Relaxed structures: Ti2GeSi3

Films of Ti2GeSi3 with (001) faces were cut to different thicknesses. Each has the bulk's composition, and bare surfaces. Indices refer to the conventional cell of the ordered crystal (P2/c). The in-plane lattice was held at the bulk's, and all atoms relaxed.

Ti2GeSi3 (P2/c), relaxed in PBEsol (GPAW):
{"group": "P2/c", "cell": {"a": 4.817, "b": 8.268, "c": 4.921, "beta": 119.23}, "sites": [["Ge", "2f", 0.5, 0.2902, 0.75], ["Si", "2e", 0, 0.208, 0.25], ["Si", "2e", 0, 0.4662, 0.75], ["Si", "2f", 0.5, 0.0413, 0.25], ["Ti", "2e", 0, 0.1235, 0.75], ["Ti", "2f", 0.5, 0.3746, 0.25]]}

The (001) surface of Ti2GeSi3 (P2/c), 4.3 Å film, relaxed in PBEsol (GPAW):
12
Lattice="4.8171 0 0 0 8.268 0 0 0 15.1448" pbc="T T F"
Ge 0.787 2.313 6.313
Si 2.888 4 6.464
Si 3.133 6.487 6.521
Si 0.431 7.903 6.493
Ti 3.024 0.986 6.617
Ti 0.591 5.194 6.755
Ti 4.234 3.074 8.39
Ti 1.801 7.282 8.528
Si 1.692 1.781 8.624
Si 4.393 0.365 8.652
Si 1.937 4.268 8.68
Ge 4.038 5.955 8.832

The (001) surface of Ti2GeSi3 (P2/c), 6.4 Å film, relaxed in PBEsol (GPAW):
18
Lattice="4.8171 0 0 0 8.268 0 0 0 17.2895" pbc="T T F"
Ge 0.58 2.305 6.39
Si 3.016 6.579 6.415
Ti 2.953 0.978 6.513
Si 3.093 4.017 6.49
Ti 0.685 5.197 6.493
Si 0.462 7.854 6.532
Si 4.22 0.379 8.645
Si 1.811 1.773 8.645
Ti 4.22 3.076 8.645
Si 1.811 4.343 8.645
Ge 4.22 5.847 8.645
Ti 1.811 7.25 8.645
Ti 0.67 0.978 10.776
Si 0.53 4.017 10.8
Ti 2.938 5.197 10.797
Si 3.16 7.854 10.758
Ge 3.042 2.305 10.899
Si 0.607 6.579 10.875

The (001) surface of Ti2GeSi3 (P2/c), 8.6 Å film, relaxed in PBEsol (GPAW):
24
Lattice="4.8171 0 0 0 8.268 0 0 0 19.4343" pbc="T T F"
Ge 0.755 2.286 6.353
Si 2.856 6.6 6.419
Ti 3.075 0.986 6.489
Si 2.895 4.018 6.514
Ti 0.554 5.165 6.537
Si 0.653 7.835 6.505
Ti 4.242 3.082 8.538
Si 4.229 0.332 8.616
Si 1.825 1.741 8.582
Si 1.819 4.401 8.666
Ge 4.167 5.88 8.662
Ti 1.8 7.252 8.699
Ti 0.62 1.016 10.735
Ge 3.07 2.388 10.772
Si 0.602 3.867 10.768
Si 3.008 7.936 10.819
Ti 2.995 5.186 10.897
Si 0.595 6.527 10.853
Si 1.767 0.433 12.929
Ti 1.866 3.103 12.898
Si 4.342 4.25 12.92
Ti 4.162 7.282 12.946
Si 4.382 1.668 13.015
Ge 1.665 5.981 13.081
